Relaxed structures: BP

In BP, a fraction x of the P atoms was replaced by N. Every composition used one cell of 6 atoms with 3 of these sites, and the atoms and the lattice relaxed.

B3P2N (Imm2), relaxed in PBE (GPAW):
{"group": "Imm2", "cell": {"a": 3.016, "b": 9.063, "c": 4.26}, "sites": [["B", "2a", 0, 0, 0.0526], ["B", "4d", 0, 0.3562, 0.9696], ["N", "2b", 0, 0.5, 0.7585], ["P", "4d", 0, 0.1639, 0.7499]]}

B3P2N (Imm2), relaxed in PBE+D3(BJ) (SIESTA):
{"group": "Imm2", "cell": {"a": 2.997, "b": 9.029, "c": 4.244}, "sites": [["B", "2a", 0, 0, 0.0543], ["B", "4d", 0, 0.3563, 0.9688], ["N", "2b", 0, 0.5, 0.7571], ["P", "4d", 0, 0.1638, 0.7505]]}

B3PN2 (Imm2), relaxed in PBEsol (VASP):
{"group": "Imm2", "cell": {"a": 2.773, "b": 8.397, "c": 3.94}, "sites": [["B", "2b", 0, 0.5, 0.9382], ["B", "4d", 0, 0.1872, 0.0269], ["N", "4d", 0, 0.3273, 0.7544], ["P", "2a", 0, 0, 0.7492]]}

B3PN2 (Imm2), relaxed in PBE+D3(BJ) (SIESTA):
{"group": "Imm2", "cell": {"a": 2.776, "b": 8.406, "c": 3.947}, "sites": [["B", "2b", 0, 0.5, 0.938], ["B", "4d", 0, 0.1871, 0.027], ["N", "4d", 0, 0.3273, 0.7542], ["P", "2a", 0, 0, 0.7496]]}
